Relaxed structures: K2SbNbO6

In K2SbNbO6, one K atom in 8 was replaced by Na, Sr or Ba. All runs used one cell of 40 atoms, in which the atoms and the lattice relaxed.

Na substituting for K in K2SbNbO6 (Pmm2), 1 in 8, relaxed in r2SCAN:
40
Lattice="-8.0013 0 -0.0142 -4.0148 0 7.9102 -4.0007 7.9436 -0.0071" pbc="T T T"
K -9.933 1.984 1.882
K -5.932 1.988 1.889
O -7.901 3.983 1.888
O -3.908 3.986 1.895
K -9.932 5.958 1.883
K -5.932 5.958 1.891
O -11.91 7.93 1.881
O -7.901 7.933 1.888
O -7.921 1.985 3.858
O -3.921 1.987 3.865
Sb -11.924 3.977 3.854
O -9.918 3.984 3.86
Sb -7.916 3.974 3.86
O -5.917 3.995 3.9
O -11.951 5.958 3.894
O -7.885 5.958 3.906
O -13.918 7.921 3.886
Sb -11.924 7.939 3.854
O -9.918 7.931 3.86
Sb -7.916 7.941 3.86
Na -6.006 5.958 5.745
K -9.939 1.987 5.828
K -5.939 1.985 5.835
O -11.919 3.974 5.827
O -7.897 3.978 5.832
K -9.94 5.958 5.828
O -11.919 7.942 5.827
O -7.897 7.937 5.832
O -11.887 1.986 7.813
O -7.886 1.986 7.82
O -13.89 3.98 7.8
Nb -12.019 3.979 7.798
O -9.885 3.981 7.808
Nb -8.008 3.976 7.809
O -11.894 5.958 7.802
O -7.86 5.958 7.795
O -13.89 7.936 7.8
Nb -12.019 7.936 7.798
O -9.885 7.935 7.808
Nb -8.008 7.939 7.809

Na substituting for K in K2SbNbO6 (Pmm2), 1 in 8, relaxed in PBEsol:
40
Lattice="-7.9978 0 -0.0143 -4.013 0 7.9086 -3.9989 7.9468 -0.0071" pbc="T T T"
K -9.928 1.986 1.872
K -5.929 1.988 1.88
O -7.896 3.994 1.878
O -3.907 3.997 1.886
K -9.928 5.96 1.872
K -5.929 5.96 1.885
O -11.905 7.923 1.871
O -7.896 7.926 1.878
O -7.918 1.986 3.842
O -3.919 1.988 3.849
Sb -11.918 3.978 3.852
O -9.913 3.995 3.854
Sb -7.913 3.975 3.858
O -5.914 3.987 3.903
O -11.961 5.96 3.915
O -7.867 5.96 3.927
O -13.912 7.933 3.888
Sb -11.918 7.942 3.852
O -9.913 7.925 3.854
Sb -7.913 7.945 3.858
O -7.91 0.011 5.841
O -3.9 0.007 5.846
K -9.935 1.988 5.833
K -5.936 1.985 5.84
O -11.909 3.962 5.833
O -7.899 3.967 5.839
K -9.935 5.96 5.834
Na -5.993 5.96 5.763
O -11.884 1.986 7.818
O -7.885 1.987 7.826
O -13.889 3.98 7.797
Nb -12.007 3.98 7.797
O -9.886 3.983 7.808
Nb -8 3.977 7.807
O -11.893 5.96 7.792
O -7.86 5.96 7.787
O -13.889 7.94 7.797
Nb -12.007 7.941 7.797
O -9.886 7.937 7.808
Nb -8 7.943 7.807

Sr substituting for K in K2SbNbO6 (Pmm2), 1 in 8, relaxed in r2SCAN:
40
Lattice="-8.0674 0 -0.0135 -4.0488 0 7.9949 -4.0337 8.0025 -0.0067" pbc="T T T"
K -10.019 2 1.908
K -5.986 2.002 1.915
O -7.961 4.01 1.871
O -3.941 4.017 1.879
K -10.017 6.002 1.915
K -5.987 6.002 1.905
O -12.009 7.987 1.865
O -7.961 7.993 1.871
Sb -7.976 0.005 3.896
Sb -3.958 0.008 3.902
O -7.987 2 3.895
O -3.953 2.002 3.902
Sb -12.01 3.996 3.889
O -9.999 4.019 3.898
Sb -7.991 3.993 3.895
O -14.032 7.954 3.947
O -9.999 7.984 3.898
O -5.965 4.05 3.96
O -12.082 6.002 3.957
O -7.923 6.002 3.961
K -10.026 2.012 5.886
K -5.992 1.989 5.893
O -12.045 4.029 5.915
O -7.929 4.035 5.923
Sr -14.072 6.002 5.872
K -10.025 6.002 5.889
O -12.045 7.975 5.915
O -7.929 7.968 5.923
Nb -8.082 0.007 7.907
Nb -4.06 0.005 7.915
O -11.994 1.998 7.888
O -7.96 2.004 7.895
O -14.001 4.03 7.865
Nb -12.115 3.994 7.9
O -9.97 4.016 7.881
Nb -8.093 3.996 7.908
O -12.034 6.002 7.859
O -7.904 6.002 7.86
O -14.001 7.974 7.865
O -9.97 7.988 7.881

Sr substituting for K in K2SbNbO6 (Pmm2), 1 in 8, relaxed in PBEsol:
40
Lattice="-8.0541 0 -0.0137 -4.0419 0 7.992 -4.027 8.0004 -0.0069" pbc="T T T"
K -10.002 2.001 1.897
K -5.975 2 1.903
O -7.946 4.014 1.861
O -3.938 4.021 1.869
K -10 6 1.902
K -5.976 6 1.898
O -11.992 7.98 1.856
O -7.946 7.986 1.861
Sb -7.964 0.004 3.893
Sb -3.95 0.007 3.899
O -7.973 1.999 3.89
O -3.946 2.001 3.897
Sb -11.991 3.996 3.886
O -9.982 4.025 3.895
Sb -7.977 3.993 3.892
O -9.982 7.976 3.895
O -5.955 4.054 3.972
O -12.073 6 3.972
O -7.898 6 3.975
O -14.009 7.947 3.958
K -10.009 2.011 5.89
K -5.982 1.99 5.897
O -12.024 4.024 5.921
O -7.917 4.032 5.929
Sr -14.05 6 5.878
K -10.008 6 5.894
O -12.024 7.977 5.921
O -7.917 7.969 5.929
Nb -8.06 0.006 7.9
Nb -4.044 0.005 7.909
O -11.976 1.997 7.887
O -7.949 2.003 7.894
O -13.985 4.029 7.861
Nb -12.087 3.994 7.893
O -9.959 4.016 7.876
Nb -8.071 3.996 7.902
O -12.017 6 7.852
O -7.891 6 7.853
O -13.985 7.971 7.861
O -9.959 7.985 7.876

Ba substituting for K in K2SbNbO6 (Pmm2), 1 in 8, relaxed in r2SCAN:
40
Lattice="-8.0951 0 -0.015 -4.0613 0 8.0148 -4.0476 8.0219 -0.0075" pbc="T T T"
O -7.996 -0.001 1.874
O -3.942 0.002 1.882
K -10.054 2.005 1.915
K -6.007 2.006 1.923
O -7.99 4.009 1.875
O -3.949 4.012 1.881
K -10.052 6.016 1.92
K -6.008 6.016 1.91
Sb -7.996 0.013 3.901
Sb -3.977 0.014 3.908
O -8.014 2.005 3.902
O -3.966 2.006 3.909
Sb -12.044 3.998 3.893
O -10.032 4.014 3.898
Sb -8.025 3.997 3.901
O -5.985 4.031 3.931
O -12.083 6.016 3.918
O -7.991 6.016 3.926
O -14.08 8.002 3.916
O -10.032 8.018 3.898
K -10.06 2.015 5.899
K -6.012 1.996 5.907
O -12.062 4.023 5.929
O -7.986 4.023 5.94
Ba -14.103 6.016 5.902
K -10.06 6.016 5.903
O -12.062 8.01 5.929
O -7.986 8.01 5.94
Nb -8.104 0.016 7.94
O -5.954 0 7.923
Nb -4.084 0.013 7.946
O -12.031 2.003 7.912
O -7.983 2.008 7.92
O -14.038 4.021 7.898
Nb -12.152 3.995 7.932
O -10.002 4.01 7.915
Nb -8.132 3.998 7.938
O -12.051 6.016 7.896
O -7.966 6.016 7.906
O -14.038 8.011 7.898

Ba substituting for K in K2SbNbO6 (Pmm2), 1 in 8, relaxed in PBEsol:
40
Lattice="-8.0777 0 -0.0148 -4.0527 0 8.0108 -4.0389 8.0181 -0.0074" pbc="T T T"
K -10.032 2.005 1.906
K -5.993 2.004 1.913
O -7.973 4.01 1.866
O -3.943 4.013 1.872
K -10.03 6.014 1.911
K -5.994 6.014 1.902
O -12.021 8.014 1.857
O -7.973 8.017 1.866
Sb -7.981 0.011 3.899
Sb -3.966 0.012 3.906
O -7.996 2.004 3.9
O -3.957 2.005 3.908
Sb -12.02 3.998 3.891
O -10.01 4.018 3.897
Sb -8.005 3.997 3.899
O -5.972 4.035 3.938
O -12.066 6.014 3.926
O -7.964 6.014 3.934
O -14.05 7.992 3.923
O -10.01 8.009 3.897
K -10.038 2.014 5.903
K -5.999 1.995 5.911
O -12.04 4.023 5.935
O -7.966 4.024 5.945
Ba -14.072 6.014 5.91
K -10.038 6.014 5.907
O -12.04 8.004 5.935
O -7.966 8.004 5.945
Nb -8.079 0.015 7.932
Nb -4.065 0.012 7.938
O -12.008 2.002 7.907
O -7.969 2.007 7.915
O -14.017 4.023 7.891
Nb -12.118 3.994 7.924
O -9.987 4.01 7.908
Nb -8.104 3.998 7.931
O -12.03 6.014 7.889
O -7.947 6.014 7.898
O -14.017 8.004 7.891
O -9.987 8.017 7.908
